Relaxed structures: Ag2In

In Ag2In, every Ag atom was replaced by Cu or Au. Each began in the structure of Ag2In, and the atoms and the lattice relaxed within its symmetry.

Cu2In (P63/mmc), held on the lattice of Ag2In, relaxed in PBEsol (VASP):
{"group": "P6_3/mmc", "cell": {"a": 4.72, "c": 5.733}, "sites": [["Cu", "2a", 0, 0, 0], ["Cu", "2c", "1/3", "2/3", 0.25], ["In", "2d", "1/3", "2/3", 0.75]]}
